Computed properties of SnSiO4 (Ima2)

The starting structure is that of SiO2 (Imma), with half of the Si replaced by Sn in one ordered arrangement.

Method
PBEsol: plane-wave DFT (VASP), gave the structure
HSE06@PBE: hybrid DFT (GPAW), at the PBEsol geometry
MACE-MPA-0: machine-learned potential, relaxed for itself

Computing times, on virtual CPUs of a shared server
Method | k-points | One run
PBEsol (VASP) | 5×5×5 | not given
revTPSS (VASP) | 5×5×5 | not given
HSE06@PBE (GPAW) | 3×3×3 | 6.2 min on 6 CPUs
MACE-MPA-0 | n/a | under 1 s on 1 CPU
One run is the wall time to compute the 12-atom cell from scratch, at fixed geometry with those k-points, plus any analysis of its bands, orbitals and charges, which differs between methods.

A machine-learned potential finds that this structure, once disturbed, distorts and gains at least 52 meV per atom.

Structure
data_SnSiO4
_symmetry_space_group_name_H-M 'Ima2'
_symmetry_Int_Tables_number 46
_cell_length_a 5.538
_cell_length_b 9.441
_cell_length_c 10.808
_cell_angle_alpha 90
_cell_angle_beta 90
_cell_angle_gamma 90
loop_
_atom_site_label
_atom_site_fract_x
_atom_site_fract_y
_atom_site_fract_z
O1 0.25 0.3169 0.0241
O2 0 0 0.2925
O3 0 0 0.6565
O4 0.25 0.3052 0.272
Si1 0.25 0.4078 0.1529
Sn1 0.25 0.1237 0.3519

Si has 4 O at 1.61 to 1.64 Å; Sn has 4 O at 1.92 to 1.94 Å.

Properties
Method | Band gap (eV) | Formation energy (eV/atom) | Volume per atom (Å³) | Harmonic-mean electron mass (m_e)
PBEsol | 2.48 | −2.045 | 23.55 | 0.734
HSE06@PBE | 4.32 | n/a | n/a | n/a
MACE-MPA-0 | n/a | −2.164 | 23.99 | n/a

In PBEsol the gap is direct; the valence edge is mainly O p; the conduction edge is mainly Sn s, O p and O s.

Stability
At 0 K, MACE-MPA-0 finds it unstable, with imaginary vibration at the zone centre (down to 124i cm⁻¹).